Orthorhombic HoNiO3 from first principles

The starting structure is Materials Project mp-18974.

VASP relaxed the atoms and the lattice in PBE+U, with PBE PAW potentials (O, Ni_pv, Ho_3), a 520 eV cutoff, Gaussian smearing of 0.05 eV, U = 6.2 eV on Ni d and 4×3×5 k-points along the computed cell's own vectors. r2SCAN was run once at that geometry, with no U, from the same starting spins. The spins are collinear and spin–orbit coupling is left out, so no moment has an orbital part. An atom's moment is the part within a sphere round it, so the atoms' moments needn't add up to the cell's. In a test, such moments on V to Ni lay typically 0.2 to 0.4 μB from measured ordered moments. In a test, a search of spin orders like the one below ended with antiparallel spins for three in four known antiferromagnets, and with parallel ones for seven in eight ferromagnets.

Computing times, on virtual CPUs of a shared Intel Xeon server
Method | k-points | Work | Runs | Total CPU time
PBE+U (VASP) | 4×3×5 | 1 cell of 20 atoms, relaxed | 16 | 8.1 h
r2SCAN (VASP) | 4×3×5 | 1 cell of 20 atoms, fixed geometry | 1 | 34 min
A total includes any relaxation, mostly from another method's geometry, and further runs for band edges, spin states, other properties or references, whose cells and meshes can differ.

The 4f electrons of Ho are frozen in the core, as in Ho³⁺, so no computed moment includes theirs. By Hund's rules the free ion has 10 μB, from spin and orbit together, and a crystal's field can lower that. In a metal, r2SCAN tends to overstate moments. The PBE+U formation energy is against the pure elements, each relaxed by the same method but with no U on Ni. It includes the fitted corrections of Wang et al. (2021) that the Materials Project uses: −0.687 eV for each O and −2.541 eV for each Ni. In a test on known compounds, such values lay typically 0.05 eV per atom from measured enthalpies, and over 0.18 in one case of ten. It doesn't show whether the crystal is stable against other compounds.

Property | Method and value
Net spin moment of the 20-atom cell, without the 4f electrons of Ho | PBE+U gives 4.00 μB, r2SCAN gives 4.00 μB
Formation energy | PBE+U gives −2.527 eV/atom
Volume | PBE+U gives 10.86 Å³ per atom

In PBE+U the state given has parallel spins, and no gap or one of under 0.1 eV. Its spins started with sizes of 3 μB on Ni. The crystal was first relaxed from a start with parallel spins, and two other patterns of signs were then tried at that geometry. The first state is the one given. The nearest other had antiparallel spins that cancel, and lay 68 meV per atom of Ni above it. An order that wasn't tried may lie lower. The relaxation kept the symmetry of the atoms and their starting spins. Any distortions of under 0.02 Å were then averaged out.

The crystal is orthorhombic, Pnma (No. 62), with a = 5.604 Å, b = 7.459 Å, c = 5.195 Å. These and the sites are of the conventional cell, and the computed one has 20 atoms.

Element | Site | Position | Spin moment in PBE+U, without the 4f electrons of Ho (μB) | Spin moment in r2SCAN, without the 4f electrons of Ho (μB)
O | 8d | 0.1922, 0.5539, 0.1948 | −0.11 | 0.00
O | 4c | 0.4664, 1/4, 0.1085 | −0.12 | −0.01
Ni | 4b | 0, 0, 1/2 | 1.38 | 0.99
Ho | 4c | 0.0788, 1/4, 0.9779 | 0.01 | 0.01

The measured lattice constant a is 5.51 Å (Demazeau et al., 1971), while PBE+U gives 5.604 Å. The measured lattice constant b is 7.425 Å (Demazeau et al., 1971), while PBE+U gives 7.459 Å. The measured lattice constant c is 5.181 Å (Demazeau et al., 1971), while PBE+U gives 5.195 Å.